Relaxed structures: Sr2LaTaN4

In Sr2LaTaN4, every N atom was replaced by P or As. Each began in the structure of Sr2LaTaN4, and the atoms and the lattice relaxed within its symmetry.

Sr2LaTaN4 (C2/m), unstable to distortion according to a learned potential, relaxed in PBEsol (SIESTA):
{"group": "C2/m", "cell": {"a": 11.934, "b": 3.415, "c": 6.182, "beta": 100.66}, "sites": [["La", "2c", 0, 0, 0.5], ["N", "4i", 0.0981, 0, 0.8963], ["N", "4i", 0.1044, 0.5, 0.3157], ["Sr", "4i", 0.2467, 0, 0.2379], ["Ta", "2b", 0, 0.5, 0]]}

Sr2LaTaP4 (C2/m), relaxed in PBEsol (SIESTA):
{"group": "C2/m", "cell": {"a": 13.92, "b": 3.954, "c": 6.989, "beta": 100.45}, "sites": [["La", "2c", 0, 0, 0.5], ["P", "4i", 0.1025, 0, 0.8986], ["P", "4i", 0.1131, 0.5, 0.3324], ["Sr", "4i", 0.2401, 0.5, 0.7517], ["Ta", "2b", 0, 0.5, 0]]}

Sr2LaTaAs4 (C2/m), relaxed in PBEsol (SIESTA):
{"group": "C2/m", "cell": {"a": 14.316, "b": 4.066, "c": 7.166, "beta": 100.34}, "sites": [["As", "4i", 0.1044, 0, 0.8979], ["As", "4i", 0.1143, 0.5, 0.3353], ["La", "2c", 0, 0, 0.5], ["Sr", "4i", 0.2394, 0.5, 0.7501], ["Ta", "2b", 0, 0.5, 0]]}
